Relaxed structures: Na4AgCl5

Films of Na4AgCl5 with (11-20) faces were cut to different thicknesses. Each has the bulk's composition, and bare surfaces. Indices refer to the conventional cell of the ordered crystal (R-3m). On the cubic axes of the simpler crystal in which Na and Ag aren't told apart, (11-20) is of the type {110}. The in-plane lattice was held at the bulk's, and all atoms relaxed.

Na4AgCl5 (R-3m), relaxed in PBEsol (VASP):
{"group": "R-3m", "cell": {"a": 3.957, "c": 47.687}, "sites": [["Ag", "3a", 0, 0, 0], ["Cl", "3b", 0, 0, 0.5], ["Cl", "6c", 0, 0, 0.0989], ["Cl", "6c", 0, 0, 0.302], ["Na", "6c", 0, 0, 0.2006], ["Na", "6c", 0, 0, 0.3983]]}

The (11-20) surface of Na4AgCl5 (R-3m), 4.0 Å film, relaxed in PBEsol (VASP):
20
Lattice="16.0594 -0.0003 0 -0.9752 6.7838 0 0 0 14.9847" pbc="T T F"
Cl 1.129 1.586 6.261
Cl 13.958 5.197 6.258
Cl 8.029 0 6.5
Cl 11.044 2.794 6.572
Cl 4.039 3.99 6.576
Na 12.999 0.827 6.718
Na 2.084 5.958 6.722
Na 6.047 2.015 6.809
Na 9.036 4.769 6.806
Ag -0.486 3.392 6.939
Ag 16.058 0 8.046
Na 9.525 1.377 8.176
Na 5.56 5.407 8.178
Na 2.573 2.565 8.267
Na 12.512 4.218 8.262
Cl 4.527 0.598 8.413
Cl 10.557 6.186 8.408
Cl 7.543 3.392 8.485
Cl 14.443 1.806 8.724
Cl 0.638 4.979 8.727

The (11-20) surface of Na4AgCl5 (R-3m), 5.9 Å film, relaxed in PBEsol (VASP):
30
Lattice="16.0594 -0.0003 0 -0.9752 6.7838 0 0 0 16.963" pbc="T T F"
Cl 8.029 0 6.528
Na 12.778 0.801 6.525
Cl 1.121 1.56 6.491
Cl 10.852 2.772 6.49
Cl 4.232 4.012 6.491
Cl 13.962 5.224 6.49
Na 2.306 5.983 6.526
Na 6.117 2.005 6.657
Ag -0.488 3.392 6.691
Na 8.966 4.779 6.656
Ag 0 0 8.482
Cl 4.602 0.651 8.482
Na 9.482 1.374 8.481
Cl 14.121 1.881 8.481
Na 2.71 2.74 8.482
Cl 7.542 3.392 8.482
Na 12.374 4.044 8.481
Cl 0.962 4.903 8.482
Na 5.601 5.41 8.482
Cl 10.482 6.133 8.481
Na 6.117 2.005 10.307
Ag -0.488 3.392 10.272
Na 8.967 4.779 10.306
Cl 8.03 0 10.435
Na 12.777 0.801 10.437
Na 2.305 5.983 10.438
Cl 1.121 1.56 10.473
Cl 10.851 2.772 10.472
Cl 4.232 4.012 10.473
Cl 13.962 5.223 10.472

The (11-20) surface of Na4AgCl5 (R-3m), 7.9 Å film, relaxed in PBEsol (VASP):
40
Lattice="16.0594 -0.0003 0 -0.9752 6.7838 0 0 0 18.9414" pbc="T T F"
Cl 1.123 1.555 6.393
Cl 13.961 5.228 6.392
Cl 8.029 0 6.493
Cl 10.888 2.741 6.468
Cl 4.195 4.042 6.469
Na 12.879 0.805 6.656
Na 6.118 2.018 6.693
Ag -0.487 3.392 6.749
Na 8.965 4.766 6.692
Na 2.205 5.979 6.657
Ag 0 0 8.246
Na 2.722 2.734 8.324
Na 12.362 4.05 8.323
Cl 4.617 0.657 8.444
Na 9.49 1.363 8.357
Na 5.593 5.42 8.358
Cl 10.466 6.127 8.442
Cl 7.542 3.392 8.521
Cl 14.224 1.975 8.631
Cl 0.86 4.808 8.632
Cl 1.347 1.417 10.31
Cl 13.736 5.367 10.309
Cl 8.029 0 10.42
Cl 10.954 2.735 10.498
Cl 4.129 4.049 10.499
Na 12.849 0.658 10.617
Na 6.081 2.029 10.584
Na 9.002 4.755 10.583
Na 2.234 6.126 10.618
Ag -0.488 3.392 10.696
Ag -0.001 0 12.192
Na 9.453 1.374 12.249
Na 5.631 5.41 12.249
Na 2.692 2.587 12.285
Na 12.391 4.197 12.284
Cl 7.542 3.392 12.449
Cl 4.683 0.651 12.473
Cl 14.448 1.837 12.548
Cl 0.634 4.947 12.549
Cl 10.401 6.133 12.472
